Relaxed structures: SnSiGe2O8

The Ge and Sn atoms of SnSiGe2O8 were arranged in different patterns on the sites that they share. All patterns used one cell of 24 atoms with 6 of these sites, and the atoms and the lattice relaxed.

SnSiGe2O8 (C2/c), relaxed in PBE (GPAW):
{"group": "C2/c", "cell": {"a": 12.636, "b": 5.9, "c": 8.995, "beta": 134.46}, "sites": [["Ge", "4b", 0, 0.5, 0], ["Ge", "4d", 0.25, 0.25, 0.5], ["O", "8f", 0.0828, 0.237, 0.677], ["O", "8f", 0.1, 0.2382, 0.1907], ["O", "8f", 0.1459, 0.4845, 0.4921], ["O", "8f", 0.1491, 0.0152, 0.506], ["Si", "4a", 0, 0, 0], ["Sn", "4c", 0.25, 0.25, 0]]}

SnSiGe2O8 (C2/m), C2/m order with 67% unlike pairs, relaxed in r2SCAN (VASP):
{"group": "C2/m", "cell": {"a": 8.781, "b": 5.852, "c": 4.472, "beta": 91.05}, "sites": [["Ge", "4f", 0.25, 0.25, 0.5], ["O", "4i", 0.1479, 0.5, 0.6571], ["O", "4i", 0.1554, 0, 0.7152], ["O", "8j", 0.0982, 0.2211, 0.1935], ["Si", "2a", 0, 0, 0], ["Sn", "2b", 0, 0.5, 0]]}

SnSiGe2O8 (C2/m), C2/m order with 67% unlike pairs, relaxed in PBE (GPAW):
{"group": "C2/m", "cell": {"a": 8.921, "b": 5.904, "c": 4.539, "beta": 91.0}, "sites": [["Ge", "4f", 0.25, 0.25, 0.5], ["O", "4i", 0.1475, 0.5, 0.6581], ["O", "4i", 0.1565, 0, 0.7136], ["O", "8j", 0.0975, 0.2218, 0.1921], ["Si", "2a", 0, 0, 0], ["Sn", "2b", 0, 0.5, 0]]}

SnSiGe2O8 (C2/m), C2/m order with 33% unlike pairs, relaxed in r2SCAN (VASP):
{"group": "C2/m", "cell": {"a": 12.542, "b": 5.83, "c": 8.897, "beta": 134.58}, "sites": [["Ge", "2b", 0, 0.5, 0], ["Ge", "2c", 0, 0, 0.5], ["Ge", "4e", 0.25, 0.25, 0], ["O", "4i", 0.1374, 0.5, 0.4946], ["O", "4i", 0.1483, 0, 0.9961], ["O", "4i", 0.1503, 0, 0.5115], ["O", "4i", 0.156, 0.5, 0.0067], ["O", "8j", 0.089, 0.2359, 0.1793], ["O", "8j", 0.0944, 0.2609, 0.6901], ["Si", "2a", 0, 0, 0], ["Si", "2d", 0, 0.5, 0.5], ["Sn", "4f", 0.25, 0.25, 0.5]]}

SnSiGe2O8 (C2/m), C2/m order with 33% unlike pairs, relaxed in PBE (GPAW):
{"group": "C2/m", "cell": {"a": 12.724, "b": 5.886, "c": 9.023, "beta": 134.58}, "sites": [["Ge", "2a", 0, 0, 0], ["Ge", "2d", 0, 0.5, 0.5], ["Ge", "4f", 0.25, 0.25, 0.5], ["O", "4i", 0.1384, 0.5, 0.9943], ["O", "4i", 0.1489, 0, 0.496], ["O", "4i", 0.1519, 0, 0.0124], ["O", "4i", 0.1564, 0.5, 0.507], ["O", "8j", 0.089, 0.2357, 0.6793], ["O", "8j", 0.0937, 0.261, 0.1888], ["Si", "2b", 0, 0.5, 0], ["Si", "2c", 0, 0, 0.5], ["Sn", "4e", 0.25, 0.25, 0]]}
